In4Al3GaS4Se4 (Pm)

In4Al3GaS4Se4 was modelled from InGaSSe (Pm; itself made from InSe by substitution) by replacing 75% of the Ga by Al in an ordered pattern.

How was it computed?
We optimised the atoms and lattice with plane-wave PBE+D3(BJ) in GPAW, keeping the symmetry. We then ran the hybrid HSE06+D3(BJ) (VASP) on the result. For comparison we relaxed it with the machine-learned potential MACE-MPA-0+D3(BJ).

Computing times, on virtual CPUs of a shared server
Method | k-points | One run
PBE+D3(BJ) (GPAW) | 4×7×2 | 3.3 min on 6 CPUs
r2SCAN+D4 (VASP) | 4×7×2 | not given
HSE06+D3(BJ) (VASP) | 2×4×1 | not given
MACE-MPA-0+D3(BJ) | n/a | under 1 s on 1 CPU
One run is the wall time to compute the 16-atom cell from scratch, at fixed geometry with those k-points, plus any analysis of its bands, orbitals and charges, which differs between methods.

The formation energy's elemental references include the S8 molecule.

Where are the atoms?
The crystal is monoclinic (Pm). Its primitive cell in fractional coordinates:
a, b, c = 6.581, 3.8, 16.142 Å; α, β, γ = 90°, 89.95°, 90°
S 0.8339 0 0.334
S 0.1668 0 0.1448
S 0.3334 0.5 0.3333
S 0.3334 0.5 0.6584
Ga 0.8372 0 0.0771
Al 0.8386 0 0.9222
Al 0.3261 0.5 0.0874
Al 0.3283 0.5 0.9287
Se 0.6676 0.5 0.1519
Se 0.6637 0.5 0.857
Se 0.8331 0 0.6689
Se 0.1706 0 0.8534
In 0.0005 0.5 0.4096
In 0.0022 0.5 0.5817
In 0.4998 0 0.4095
In 0.4981 0 0.5819

What does the calculation predict?
Method | Band gap (eV) | Formation energy (eV/atom) | Volume per atom (Å³) | Bulk modulus (GPa)
PBE+D3(BJ) | 1.07 | −0.620 | 25.23 | n/a
HSE06+D3(BJ) | 1.86 | n/a | n/a | n/a
MACE-MPA-0+D3(BJ) | n/a | −0.629 | 25.72 | 30

In PBE+D3(BJ) the gap is direct; the valence edge is mainly Se p and S p.

What is known of its stability?
At 0 K, MACE-MPA-0+D3(BJ) finds no imaginary vibration in a supercell of 64 atoms.